NaRuBi2O6 (R3)

NaRuBi2O6 was built from LiRuBi2O6 (R3) by replacing Li by Na.

Structure relaxed by PBEsol in the program VASP. Relaxed separately: the machine-learned potential SevenNet-l3i5.

Computing times, on virtual CPUs of a shared Intel Xeon server
Method | k-points | One run
PBEsol (VASP) | 7×7×7 | 68 s on 4 CPUs
r2SCAN (VASP) | 7×7×7 | 9.9 min on 1 CPU
TASK (VASP) | 7×7×7 | 8.1 min on 1 CPU
SevenNet-l3i5 | n/a | under 1 s on 1 CPU
One run is the wall time to compute the 10-atom cell from scratch, at fixed geometry with those k-points, plus any analysis of its bands, orbitals and charges, which differs between methods.

The density of states is a broadened average over interpolated bands, and can be 20% or more from the value at the Fermi level itself.

The crystal is trigonal (R3). Its primitive cell in extended XYZ format, in Å:
10
Lattice="2.8362 1.6375 4.8528 -2.8362 1.6375 4.8528 0 -3.2749 4.8528" pbc="T T T"
Na 0 0 14.521
O 0.688 -1.351 5.739
O -1.514 0.08 5.739
O 0.826 1.271 5.739
O -1.054 -1.32 7.992
O -0.616 1.573 7.992
O 1.67 -0.253 7.992
Ru 0 0 6.984
Bi 0 0 11.352
Bi 0 0 3.921

Property | Method and value
Formation energy (eV/atom) | PBEsol gives −1.273, SevenNet-l3i5 gives −1.194
Volume per atom (Å³) | PBEsol gives 13.52, SevenNet-l3i5 gives 14.33
Bulk modulus (GPa) | SevenNet-l3i5 gives 62
Density of states at E_F (states/eV per atom) | PBEsol gives 0.53

It has no band gap in PBEsol, and the states at the Fermi level are mainly Ru d and O p. The hybrid HSE06 in the program VASP has no result, as it failed a test of convergence. PBEsol+DMFT in the program w2dynamics has no result, as its moments came out too far above those with which the cell was relaxed.

At 0 K, SevenNet-l3i5 finds no imaginary vibration in a supercell of 80 atoms.